Tetragonal GeInSbTe4 from first principles

GeInSbTe4 was modelled from GeBiSbTe4 (I-4m2; itself made from GeSb2Te4 by substitution) by replacing Bi by In.

How was it computed?
We optimised the atoms and lattice with plane-wave PBE in Quantum ESPRESSO, keeping the symmetry. For comparison we relaxed it with the machine-learned potential PET-OMat-S.

Computing times, on virtual CPUs of a shared server
Method | k-points | One run
PBE (Quantum ESPRESSO) | 8×8×8 | 2.9 min on 8 CPUs
PET-OMat-S | n/a | under 1 s on 1 CPU
One run is the wall time to compute the 7-atom cell from scratch, at fixed geometry with those k-points, plus any analysis of its bands, orbitals and charges, which differs between methods.

A machine-learned potential finds that this structure, once disturbed, distorts and gains at least 29 meV per atom. The density of states is a broadened average over interpolated bands, and can be 20% or more from the value at the Fermi level itself. The orbitals' densities at the program's own Fermi level add up to more than the PBE density of states. Two such values in three are over 10% too low, and some by half.

Where are the atoms?
The crystal is tetragonal (I-4m2). Its primitive cell in POSCAR format:
GeInSbTe4
1.0
-3.0618 3.0618 5.9516
3.0618 -3.0618 5.9516
3.0618 3.0618 -5.9516
Ge Sb Te In
1 1 4 1
Direct
0 0 0
0.5 0.5 0
0.498 0.998 0.5
0.2447 0.2447 0
0.002 0.502 0.5
0.7553 0.7553 0
0.25 0.75 0.5

What does the calculation predict?
Property | Method and value
Formation energy (eV/atom) | PBE gives −0.058, PET-OMat-S gives −0.069
Volume per atom (Å³) | PBE gives 31.88, PET-OMat-S gives 32.23
Density of states at E_F (states/eV per atom) | PBE gives 0.32

It has no band gap in PBE, and the states at the Fermi level are mainly Te p.

What is known of its stability?
At 0 K, PET-OMat-S finds it unstable, with imaginary vibration at the zone centre (down to 115i cm⁻¹).